Relaxed structures: Hf4Sb2AsP

One point defect at a time was put into Hf4Sb2AsP: As-on-P antisite; As-on-Sb antisite; As interstitial. The perfect cell has 32 atoms. Its lattice was held, and the atoms relaxed.

A neutral As-on-P antisite in Hf4Sb2AsP (P-3m1), 32-atom cell, relaxed in r2SCAN:
{"group": "P-3m1", "cell": {"a": 7.703, "c": 13.133}, "sites": [["As", "1a", 0, 0, 0], ["As", "1b", 0, 0, 0.5], ["As", "3e", 0, 0.5, 0], ["Hf", "2d", "1/3", "2/3", 0.6004], ["Hf", "2d", "1/3", "2/3", 0.89], ["Hf", "6i", 0.1656, 0.3312, 0.1095], ["Hf", "6i", 0.1723, 0.3446, 0.3979], ["P", "3f", 0, 0.5, 0.5], ["Sb", "2d", "1/3", "2/3", 0.2501], ["Sb", "6i", 0.1666, 0.3333, 0.7464]]}

A neutral As-on-P antisite in Hf4Sb2AsP (P-3m1), 32-atom cell, relaxed in PBEsol:
{"group": "P-3m1", "cell": {"a": 7.614, "c": 13.091}, "sites": [["As", "1a", 0, 0, 0], ["As", "1b", 0, 0, 0.5], ["As", "3e", 0, 0.5, 0], ["Hf", "2d", "1/3", "2/3", 0.6005], ["Hf", "2d", "1/3", "2/3", 0.8902], ["Hf", "6i", 0.1656, 0.3313, 0.1093], ["Hf", "6i", 0.1721, 0.3443, 0.3979], ["P", "3f", 0, 0.5, 0.5], ["Sb", "2d", "1/3", "2/3", 0.2502], ["Sb", "6i", 0.1665, 0.3331, 0.7461]]}

A neutral As-on-Sb antisite in Hf4Sb2AsP (P-3m1), 32-atom cell, relaxed in r2SCAN:
{"group": "P3m1", "cell": {"a": 7.703, "c": 13.133}, "sites": [["As", "1a", 0, 0, 0.7464], ["As", "1b", "1/3", "2/3", 0.9909], ["As", "3d", 0.3338, 0.1669, 0.0001], ["Hf", "1a", 0, 0, 0.1096], ["Hf", "1a", 0, 0, 0.4005], ["Hf", "1c", "2/3", "1/3", 0.6004], ["Hf", "1c", "2/3", "1/3", 0.89], ["Hf", "3d", 0.0019, 0.5009, 0.4016], ["Hf", "3d", 0.0041, 0.5021, 0.1086], ["Hf", "3d", 0.159, 0.3181, 0.8849], ["Hf", "3d", 0.1605, 0.321, 0.6046], ["P", "1b", "1/3", "2/3", 0.5071], ["P", "3d", 0.3332, 0.1666, 0.5005], ["Sb", "1c", "2/3", "1/3", 0.2531], ["Sb", "3d", 0.1671, 0.3342, 0.2537], ["Sb", "3d", 0.5008, 0.0017, 0.7466]]}

A neutral As-on-Sb antisite in Hf4Sb2AsP (P-3m1), 32-atom cell, relaxed in PBEsol:
{"group": "P3m1", "cell": {"a": 7.614, "c": 13.091}, "sites": [["As", "1a", 0, 0, 0.7459], ["As", "1b", "1/3", "2/3", 0.9898], ["As", "3d", 0.3339, 0.167, 0.0004], ["Hf", "1a", 0, 0, 0.1096], ["Hf", "1a", 0, 0, 0.4004], ["Hf", "1c", "2/3", "1/3", 0.6003], ["Hf", "1c", "2/3", "1/3", 0.8902], ["Hf", "3d", 0.0027, 0.5014, 0.4017], ["Hf", "3d", 0.0053, 0.5026, 0.1083], ["Hf", "3d", 0.1587, 0.3174, 0.8851], ["Hf", "3d", 0.1604, 0.3208, 0.6046], ["P", "1b", "1/3", "2/3", 0.508], ["P", "3d", 0.3333, 0.1667, 0.5003], ["Sb", "1c", "2/3", "1/3", 0.2533], ["Sb", "3d", 0.1671, 0.3342, 0.254], ["Sb", "3d", 0.5007, 0.0014, 0.7464]]}

A neutral As interstitial in Hf4Sb2AsP (P-3m1), 32-atom cell, relaxed in r2SCAN:
{"group": "P3m1", "cell": {"a": 7.703, "c": 13.133}, "sites": [["As", "1c", "2/3", "1/3", 0.0103], ["As", "1c", "2/3", "1/3", 0.7472], ["As", "3d", 0.1758, 0.3516, 0.0032], ["Hf", "1a", 0, 0, 0.5784], ["Hf", "1a", 0, 0, 0.9214], ["Hf", "1b", "1/3", "2/3", 0.1205], ["Hf", "1b", "1/3", "2/3", 0.3956], ["Hf", "3d", 0.324, 0.162, 0.1113], ["Hf", "3d", 0.3309, 0.1654, 0.4018], ["Hf", "3d", 0.5031, 0.0062, 0.6035], ["Hf", "3d", 0.5064, 0.0128, 0.8892], ["P", "1c", "2/3", "1/3", 0.496], ["P", "3d", 0.1728, 0.3456, 0.4997], ["Sb", "1a", 0, 0, 0.2567], ["Sb", "1b", "1/3", "2/3", 0.7494], ["Sb", "3d", 0.2666, 0.1333, 0.75], ["Sb", "3d", 0.5034, 0.0069, 0.2553]]}

A neutral As interstitial in Hf4Sb2AsP (P-3m1), 32-atom cell, relaxed in PBEsol:
{"group": "P3m1", "cell": {"a": 7.614, "c": 13.091}, "sites": [["As", "1c", "2/3", "1/3", 0.0104], ["As", "1c", "2/3", "1/3", 0.7464], ["As", "3d", 0.176, 0.3521, 0.0031], ["Hf", "1a", 0, 0, 0.5786], ["Hf", "1a", 0, 0, 0.921], ["Hf", "1b", "1/3", "2/3", 0.1209], ["Hf", "1b", "1/3", "2/3", 0.3955], ["Hf", "3d", 0.3238, 0.1619, 0.1112], ["Hf", "3d", 0.3313, 0.1657, 0.4019], ["Hf", "3d", 0.5029, 0.0058, 0.6035], ["Hf", "3d", 0.5068, 0.0135, 0.8893], ["P", "1c", "2/3", "1/3", 0.4966], ["P", "3d", 0.1727, 0.3454, 0.4996], ["Sb", "1a", 0, 0, 0.2571], ["Sb", "1b", "1/3", "2/3", 0.7495], ["Sb", "3d", 0.2662, 0.1331, 0.7498], ["Sb", "3d", 0.5038, 0.0076, 0.2555]]}
